Relaxed structures: MgMn4O8

In MgMn4O8, every Mn atom was replaced by V, Cr, Fe or Zn. Each began in the structure of MgMn4O8, and the atoms and the lattice relaxed within its symmetry.

MgZn4O8 (F-43m), held on the lattice of MgMn4O8, relaxed in PBE (GPAW):
{"group": "F-43m", "cell": {"a": 8.229}, "sites": [["Mg", "4d", 0.25, 0.25, 0.75], ["O", "16e", 0.115, 0.115, 0.615], ["O", "16e", 0.1321, 0.1321, 0.1321], ["Zn", "16e", 0.1259, 0.1259, 0.3741]]}
